Relaxed structures: Ga2AlN2P

In Ga2AlN2P, every P atom was replaced by As or Sb. Each began in the structure of Ga2AlN2P, and the atoms and the lattice relaxed within its symmetry.

Ga2AlN2As (P3m1), relaxed in PBEsol (VASP):
{"group": "P3m1", "cell": {"a": 3.39, "c": 17.229}, "sites": [["Al", "1b", "1/3", "2/3", 0.166], ["Al", "1b", "1/3", "2/3", 0.5238], ["As", "1b", "1/3", "2/3", 0.3796], ["As", "1c", "2/3", "1/3", 0.8802], ["Ga", "1b", "1/3", "2/3", 0.809], ["Ga", "1c", "2/3", "1/3", 0.0237], ["Ga", "1c", "2/3", "1/3", 0.3081], ["Ga", "1c", "2/3", "1/3", 0.6647], ["N", "1b", "1/3", "2/3", 0.0556], ["N", "1b", "1/3", "2/3", 0.6954], ["N", "1c", "2/3", "1/3", 0.1944], ["N", "1c", "2/3", "1/3", 0.5497]]}

Ga2AlN2Sb (P3m1), unstable to distortion according to a learned potential, relaxed in PBEsol (VASP):
{"group": "P3m1", "cell": {"a": 3.129, "c": 22.213}, "sites": [["Al", "1b", "1/3", "2/3", 0.1542], ["Al", "1b", "1/3", "2/3", 0.5383], ["Ga", "1b", "1/3", "2/3", 0.7727], ["Ga", "1c", "2/3", "1/3", 0.038], ["Ga", "1c", "2/3", "1/3", 0.2709], ["Ga", "1c", "2/3", "1/3", 0.6531], ["N", "1b", "1/3", "2/3", 0.0689], ["N", "1b", "1/3", "2/3", 0.6813], ["N", "1c", "2/3", "1/3", 0.1802], ["N", "1c", "2/3", "1/3", 0.5637], ["Sb", "1b", "1/3", "2/3", 0.4131], ["Sb", "1c", "2/3", "1/3", 0.9155]]}

Ga2AlN2As (P3m1), held on the lattice of Ga2AlN2P, relaxed in PBEsol (VASP):
{"group": "P3m1", "cell": {"a": 3.358, "c": 16.792}, "sites": [["Al", "1b", "1/3", "2/3", 0.1665], ["Al", "1b", "1/3", "2/3", 0.5247], ["As", "1b", "1/3", "2/3", 0.3805], ["As", "1c", "2/3", "1/3", 0.8808], ["Ga", "1b", "1/3", "2/3", 0.809], ["Ga", "1c", "2/3", "1/3", 0.0242], ["Ga", "1c", "2/3", "1/3", 0.3084], ["Ga", "1c", "2/3", "1/3", 0.665], ["N", "1b", "1/3", "2/3", 0.0548], ["N", "1b", "1/3", "2/3", 0.694], ["N", "1c", "2/3", "1/3", 0.1934], ["N", "1c", "2/3", "1/3", 0.5487]]}
